Relaxed structures: Ta3W6NbMo2

In Ta3W6NbMo2, every Mo atom was replaced by Ti, Co or Ni. Each began in the structure of Ta3W6NbMo2, and the atoms and the lattice relaxed within its symmetry.

Ta3W6Ti2Nb (Immm), relaxed in PBEsol:
{"group": "Immm", "cell": {"a": 4.548, "b": 8.971, "c": 9.529}, "sites": [["Nb", "2d", 0, 0.5, 0], ["Ta", "2a", 0, 0, 0], ["Ta", "4i", 0, 0, 0.3337], ["Ti", "4j", 0, 0.5, 0.3349], ["W", "4h", 0, 0.2517, 0.5], ["W", "8l", 0, 0.2481, 0.167]]}

Ta3W6NbCo2 (Immm), spin-polarized, relaxed in PBEsol:
{"group": "Immm", "cell": {"a": 4.402, "b": 8.805, "c": 9.541}, "sites": [["Co", "4j", 0, 0.5, 0.3187], ["Nb", "2d", 0, 0.5, 0], ["Ta", "2a", 0, 0, 0], ["Ta", "4i", 0, 0, 0.3319], ["W", "4h", 0, 0.2647, 0.5], ["W", "8l", 0, 0.2464, 0.1668]]}

Ta3W6NbNi2 (Immm), relaxed in PBEsol:
{"group": "Immm", "cell": {"a": 4.41, "b": 8.819, "c": 9.563}, "sites": [["Nb", "2d", 0, 0.5, 0], ["Ni", "4j", 0, 0.5, 0.3189], ["Ta", "2a", 0, 0, 0], ["Ta", "4i", 0, 0, 0.3329], ["W", "4h", 0, 0.2636, 0.5], ["W", "8l", 0, 0.2449, 0.1669]]}

Ta3W6NbNi2 (Immm), relaxed in HSE06:
{"group": "Immm", "cell": {"a": 4.424, "b": 8.879, "c": 9.576}, "sites": [["Nb", "2d", 0, 0.5, 0], ["Ni", "4j", 0, 0.5, 0.321], ["Ta", "2a", 0, 0, 0], ["Ta", "4i", 0, 0, 0.3316], ["W", "4h", 0, 0.2629, 0.5], ["W", "8l", 0, 0.246, 0.1665]]}

Ta3W6NbNi2 (Immm), held on the lattice of Ta3W6NbMo2, relaxed in r2SCAN:
{"group": "Immm", "cell": {"a": 4.511, "b": 9.081, "c": 9.613}, "sites": [["Nb", "2d", 0, 0.5, 0], ["Ni", "4j", 0, 0.5, 0.3212], ["Ta", "2a", 0, 0, 0], ["Ta", "4i", 0, 0, 0.3314], ["W", "4h", 0, 0.2611, 0.5], ["W", "8l", 0, 0.2456, 0.1665]]}

Ta3W6NbNi2 (Immm), held on the lattice of Ta3W6NbMo2, relaxed in PBEsol:
{"group": "Immm", "cell": {"a": 4.487, "b": 9.03, "c": 9.558}, "sites": [["Nb", "2d", 0, 0.5, 0], ["Ni", "4j", 0, 0.5, 0.3208], ["Ta", "2a", 0, 0, 0], ["Ta", "4i", 0, 0, 0.3317], ["W", "4h", 0, 0.2612, 0.5], ["W", "8l", 0, 0.2455, 0.1666]]}
